Relaxed structures: Cs3Rb2CuSb2

Shear strain was applied to Cs3Rb2CuSb2 between [0001] and [11-20]. The strain is the decrease of the right angle between them, in hundredths of a radian. Indices refer to the conventional cell of the ordered crystal (R-3m). Only the atoms relaxed in the strained cells.

Cs3Rb2CuSb2 (R-3m), relaxed in rev-vdW-DF2 (CP2K):
{"group": "R-3m", "cell": {"a": 6.372, "c": 29.26}, "sites": [["Cs", "3a", 0, 0, 0], ["Cs", "6c", 0, 0, 0.1415], ["Cu", "3b", 0, 0, 0.5], ["Rb", "6c", 0, 0, 0.2838], ["Sb", "6c", 0, 0, 0.4128]]}

Cs3Rb2CuSb2 (R-3m), +1.5% shear strain between [0001] and [11-20], relaxed in r2SCAN (our DFT code):
{"group": "P-1", "cell": {"a": 6.352, "b": 6.352, "c": 10.3, "alpha": 72.46, "beta": 89.6, "gamma": 60.0}, "sites": [["Cs", "1a", 0, 0, 0], ["Cs", "2i", 0.1405, 0.7173, 0.425], ["Cu", "1f", 0.5, 0, 0.5], ["Rb", "2i", 0.2865, 0.4293, 0.8538], ["Sb", "2i", 0.4109, 0.1742, 0.2417]]}

Cs3Rb2CuSb2 (R-3m), +1.5% shear strain between [0001] and [11-20], relaxed in PBEsol (our DFT code):
{"group": "P-1", "cell": {"a": 6.245, "b": 6.245, "c": 10.167, "alpha": 89.6, "beta": 72.54, "gamma": 60.0}, "sites": [["Cs", "1a", 0, 0, 0], ["Cs", "2i", 0.2802, 0.8602, 0.5784], ["Cu", "1g", 0, 0.5, 0.5], ["Rb", "2i", 0.43, 0.2857, 0.8524], ["Sb", "2i", 0.1758, 0.411, 0.2399]]}

Cs3Rb2CuSb2 (R-3m), +1.5% shear strain between [0001] and [11-20], relaxed in rev-vdW-DF2 (CP2K):
{"group": "P-1", "cell": {"a": 6.372, "b": 6.372, "c": 10.38, "alpha": 89.6, "beta": 72.55, "gamma": 60.0}, "sites": [["Cs", "1a", 0, 0, 0], ["Cs", "2i", 0.2826, 0.8593, 0.5755], ["Cu", "1g", 0, 0.5, 0.5], ["Rb", "2i", 0.4311, 0.2857, 0.8512], ["Sb", "2i", 0.1764, 0.4099, 0.2385]]}

Cs3Rb2CuSb2 (R-3m), +3% shear strain between [0001] and [11-20], relaxed in r2SCAN (our DFT code):
{"group": "P-1", "cell": {"a": 6.352, "b": 6.352, "c": 10.256, "alpha": 72.81, "beta": 89.19, "gamma": 60.01}, "sites": [["Cs", "1a", 0, 0, 0], ["Cs", "2i", 0.1392, 0.7181, 0.4248], ["Cu", "1f", 0.5, 0, 0.5], ["Rb", "2i", 0.2884, 0.4279, 0.8538], ["Sb", "2i", 0.4079, 0.1763, 0.2417]]}

Cs3Rb2CuSb2 (R-3m), +3% shear strain between [0001] and [11-20], relaxed in PBEsol (our DFT code):
{"group": "P-1", "cell": {"a": 6.245, "b": 6.245, "c": 10.124, "alpha": 89.19, "beta": 72.89, "gamma": 60.01}, "sites": [["Cs", "1a", 0, 0, 0], ["Cs", "2i", 0.2795, 0.8611, 0.578], ["Cu", "1g", 0, 0.5, 0.5], ["Rb", "2i", 0.4284, 0.2875, 0.8525], ["Sb", "2i", 0.1781, 0.4083, 0.24]]}

Cs3Rb2CuSb2 (R-3m), +3% shear strain between [0001] and [11-20], relaxed in rev-vdW-DF2 (CP2K):
{"group": "P-1", "cell": {"a": 6.372, "b": 6.372, "c": 10.336, "alpha": 89.19, "beta": 72.9, "gamma": 60.01}, "sites": [["Cs", "1a", 0, 0, 0], ["Cs", "2i", 0.2821, 0.8598, 0.5754], ["Cu", "1g", 0, 0.5, 0.5], ["Rb", "2i", 0.4295, 0.2872, 0.8512], ["Sb", "2i", 0.1786, 0.4076, 0.2385]]}

Cs3Rb2CuSb2 (R-3m), +4.5% shear strain between [0001] and [11-20], relaxed in r2SCAN (our DFT code):
{"group": "P-1", "cell": {"a": 6.352, "b": 6.352, "c": 10.212, "alpha": 73.16, "beta": 88.78, "gamma": 60.01}, "sites": [["Cs", "1a", 0, 0, 0], ["Cs", "2i", 0.1385, 0.7187, 0.4252], ["Cu", "1f", 0.5, 0, 0.5], ["Rb", "2i", 0.2901, 0.4263, 0.8538], ["Sb", "2i", 0.4054, 0.1784, 0.2418]]}

Cs3Rb2CuSb2 (R-3m), +4.5% shear strain between [0001] and [11-20], relaxed in PBEsol (our DFT code):
{"group": "P-1", "cell": {"a": 6.245, "b": 6.245, "c": 10.081, "alpha": 88.78, "beta": 73.23, "gamma": 60.01}, "sites": [["Cs", "1a", 0, 0, 0], ["Cs", "2i", 0.2789, 0.8619, 0.5777], ["Cu", "1g", 0, 0.5, 0.5], ["Rb", "2i", 0.4269, 0.2892, 0.8525], ["Sb", "2i", 0.1802, 0.4057, 0.2401]]}

Cs3Rb2CuSb2 (R-3m), +4.5% shear strain between [0001] and [11-20], relaxed in rev-vdW-DF2 (CP2K):
{"group": "P-1", "cell": {"a": 6.372, "b": 6.372, "c": 10.292, "alpha": 88.78, "beta": 73.24, "gamma": 60.01}, "sites": [["Cs", "1a", 0, 0, 0], ["Cs", "2i", 0.2819, 0.8602, 0.5751], ["Cu", "1g", 0, 0.5, 0.5], ["Rb", "2i", 0.4281, 0.2887, 0.8513], ["Sb", "2i", 0.1804, 0.4053, 0.2386]]}
